Relaxed structures: Ag2GeSTe2

Films of Ag2GeSTe2 with (100) faces were cut to different thicknesses. Each has the bulk's composition, and bare surfaces. Indices refer to the conventional cell of the ordered crystal (Cmc21). The in-plane lattice was held at the bulk's, and all atoms relaxed.

The (100) surface of Ag2GeSTe2 (Cmc21), 6.5 Å film, relaxed in HSE06:
12
Lattice="6.8281 0 0 0 7.4515 0 0 0 17.2467" pbc="T T F"
Te 2.716 2.16 6.397
Te 6.13 5.292 6.397
Ag 0.113 2.739 7.087
Ag 3.527 4.713 7.087
S 5.731 1.017 8.623
Ge 3.294 1.087 8.623
S 2.317 6.435 8.623
Ge 6.708 6.364 8.623
Ag 0.113 2.739 10.159
Ag 3.527 4.713 10.159
Te 2.716 2.16 10.85
Te 6.13 5.292 10.85

The (100) surface of Ag2GeSTe2 (Cmc21), 6.5 Å film, relaxed in PBEsol:
12
Lattice="6.8384 0 0 0 7.2978 0 0 0 17.2467" pbc="T T F"
Te 2.692 2.185 6.398
Te 6.111 5.113 6.398
Ag 0.133 2.641 7.152
Ag 3.552 4.657 7.152
S 5.757 1.027 8.623
Ge 3.297 1.098 8.623
Ge 6.716 6.2 8.623
S 2.337 6.271 8.623
Ag 0.133 2.641 10.094
Ag 3.552 4.657 10.094
Te 2.692 2.185 10.849
Te 6.111 5.113 10.849

The (100) surface of Ag2GeSTe2 (Cmc21), 6.5 Å film, relaxed in r2SCAN:
12
Lattice="6.8607 0 0 0 7.4033 0 0 0 17.2467" pbc="T T F"
Te 2.714 2.155 6.394
Te 6.144 5.248 6.394
Ag 0.129 2.732 7.135
Ag 3.559 4.671 7.135
S 5.761 1.029 8.623
Ge 3.306 1.078 8.623
Ge 6.736 6.326 8.623
S 2.33 6.375 8.623
Ag 0.129 2.732 10.112
Ag 3.559 4.671 10.112
Te 2.714 2.155 10.852
Te 6.144 5.248 10.852

The (100) surface of Ag2GeSTe2 (Cmc21), 13.0 Å film, relaxed in HSE06:
24
Lattice="6.8281 0 0 0 7.4515 0 0 0 23.7324" pbc="T T F"
Te 2.742 2.187 6.342
Te 6.156 5.264 6.342
Ag 0.201 2.794 7.214
Ag 3.615 4.657 7.214
Ge 3.349 1.079 8.528
Ge 6.764 6.372 8.528
S 5.765 1.003 8.589
S 2.351 6.448 8.589
Ag 6.761 2.45 10.484
Ag 3.347 5.002 10.484
Te 2.692 2.298 10.664
Te 6.106 5.153 10.664
Te 6.106 1.428 13.068
Te 2.692 6.024 13.068
Ag 3.347 1.276 13.249
Ag 6.761 6.175 13.249
S 2.351 2.722 15.143
S 5.765 4.729 15.143
Ge 6.764 2.646 15.204
Ge 3.349 4.805 15.204
Ag 3.615 0.932 16.518
Ag 0.201 6.52 16.518
Te 6.156 1.538 17.39
Te 2.742 5.913 17.39

The (100) surface of Ag2GeSTe2 (Cmc21), 13.0 Å film, relaxed in PBEsol:
24
Lattice="6.8384 0 0 0 7.2978 0 0 0 23.7324" pbc="T T F"
Te 2.718 2.224 6.475
Te 6.137 5.073 6.475
Ag 0.261 2.745 7.469
Ag 3.681 4.553 7.469
S 5.783 1.007 8.639
Ge 3.359 1.087 8.645
Ge 6.778 6.211 8.645
S 2.363 6.291 8.639
Ag 6.777 2.33 10.487
Ag 3.358 4.968 10.487
Te 2.644 2.337 10.771
Te 6.063 4.96 10.771
Te 6.063 1.311 12.961
Te 2.644 5.986 12.961
Ag 3.358 1.319 13.245
Ag 6.777 5.979 13.245
S 2.363 2.642 15.093
Ge 6.778 2.562 15.088
Ge 3.359 4.736 15.088
S 5.783 4.656 15.093
Ag 3.681 0.904 16.263
Ag 0.261 6.394 16.263
Te 6.137 1.424 17.257
Te 2.718 5.873 17.257

The (100) surface of Ag2GeSTe2 (Cmc21), 13.0 Å film, relaxed in r2SCAN:
24
Lattice="6.8607 0 0 0 7.4033 0 0 0 23.7324" pbc="T T F"
Te 2.732 2.196 6.378
Te 6.162 5.208 6.378
Ag 0.23 2.805 7.342
Ag 3.66 4.598 7.342
S 5.791 1.01 8.604
Ge 3.362 1.073 8.555
Ge 6.792 6.331 8.555
S 2.36 6.393 8.604
Ag 6.807 2.427 10.464
Ag 3.376 4.976 10.464
Te 2.692 2.295 10.7
Te 6.123 5.108 10.7
Te 6.123 1.406 13.032
Te 2.692 5.997 13.032
Ag 3.376 1.275 13.269
Ag 6.807 6.129 13.269
S 2.36 2.692 15.128
S 5.791 4.712 15.128
Ge 6.792 2.629 15.177
Ge 3.362 4.774 15.177
Ag 3.66 0.896 16.391
Ag 0.23 6.507 16.391
Te 6.162 1.506 17.355
Te 2.732 5.897 17.355

The (100) surface of Ag2GeSTe2 (Cmc21), 19.5 Å film, relaxed in HSE06:
36
Lattice="6.8281 0 0 0 7.4515 0 0 0 30.2182" pbc="T T F"
Te 2.752 2.184 6.26
Te 6.166 5.267 6.26
Ag 0.212 2.796 7.127
Ag 3.626 4.655 7.127
Ge 3.36 1.079 8.448
Ge 6.774 6.372 8.448
S 5.777 1.005 8.506
S 2.363 6.447 8.506
Ag 6.778 2.464 10.386
Ag 3.364 4.988 10.386
Te 2.706 2.288 10.59
Te 6.12 5.164 10.59
Te 6.13 1.441 12.985
Te 2.716 6.011 12.985
Ag 3.372 1.267 13.196
Ag 6.786 6.185 13.196
S 2.385 2.712 15.109
Ge 6.801 2.656 15.109
S 5.799 4.739 15.109
Ge 3.387 4.795 15.109
Ag 3.372 1.267 17.022
Ag 6.786 6.185 17.022
Te 6.13 1.441 17.234
Te 2.716 6.011 17.234
Te 2.706 2.288 19.629
Te 6.12 5.164 19.629
Ag 6.778 2.464 19.832
Ag 3.364 4.988 19.832
S 5.777 1.005 21.712
S 2.363 6.447 21.712
Ge 3.36 1.079 21.77
Ge 6.774 6.372 21.77
Ag 0.212 2.796 23.091
Ag 3.626 4.655 23.091
Te 2.752 2.184 23.959
Te 6.166 5.267 23.959

The (100) surface of Ag2GeSTe2 (Cmc21), 19.5 Å film, relaxed in PBEsol:
36
Lattice="6.8384 0 0 0 7.2978 0 0 0 30.2182" pbc="T T F"
Te 2.711 2.226 6.461
Te 6.13 5.072 6.461
Ag 0.25 2.738 7.453
Ag 3.669 4.56 7.453
Ge 3.36 1.09 8.629
Ge 6.779 6.208 8.629
S 5.785 1.006 8.653
S 2.366 6.292 8.653
Ag 6.787 2.342 10.488
Ag 3.368 4.956 10.488
Te 2.655 2.327 10.764
Te 6.074 4.971 10.764
Te 6.125 1.332 12.997
Te 2.706 5.966 12.997
Ag 3.414 1.309 13.228
Ag 6.833 5.989 13.228
Ge 0.015 2.585 15.109
S 2.442 2.61 15.109
Ge 3.434 4.712 15.109
S 5.861 4.688 15.109
Ag 3.414 1.309 16.99
Ag 6.833 5.989 16.99
Te 6.125 1.332 17.221
Te 2.706 5.966 17.221
Te 2.655 2.327 19.455
Te 6.074 4.971 19.455
Ag 6.787 2.342 19.73
Ag 3.368 4.956 19.73
S 5.785 1.006 21.565
Ge 3.36 1.09 21.589
Ge 6.779 6.208 21.589
S 2.366 6.292 21.565
Ag 0.25 2.738 22.765
Ag 3.669 4.56 22.765
Te 2.711 2.226 23.757
Te 6.13 5.072 23.757

The (100) surface of Ag2GeSTe2 (Cmc21), 19.5 Å film, relaxed in r2SCAN:
36
Lattice="6.8607 0 0 0 7.4033 0 0 0 30.2182" pbc="T T F"
Te 2.737 2.193 6.313
Te 6.168 5.21 6.313
Ag 0.234 2.805 7.273
Ag 3.665 4.599 7.273
S 5.798 1.01 8.544
Ge 3.368 1.074 8.493
Ge 6.798 6.329 8.493
S 2.368 6.393 8.544
Ag 6.817 2.439 10.39
Ag 3.387 4.965 10.39
Te 2.702 2.287 10.643
Te 6.132 5.116 10.643
Te 6.157 1.418 12.981
Te 2.726 5.985 12.981
Ag 3.407 1.271 13.22
Ag 6.838 6.132 13.22
Ge 6.846 2.639 15.109
S 2.415 2.675 15.109
S 5.845 4.728 15.109
Ge 3.416 4.764 15.109
Ag 3.407 1.271 16.998
Ag 6.838 6.132 16.998
Te 6.157 1.418 17.237
Te 2.726 5.985 17.237
Te 2.702 2.287 19.575
Te 6.132 5.116 19.575
Ag 6.817 2.439 19.828
Ag 3.387 4.965 19.828
S 5.798 1.01 21.674
Ge 3.368 1.074 21.726
Ge 6.798 6.329 21.726
S 2.368 6.393 21.674
Ag 0.234 2.805 22.945
Ag 3.665 4.599 22.945
Te 2.737 2.193 23.905
Te 6.168 5.21 23.905
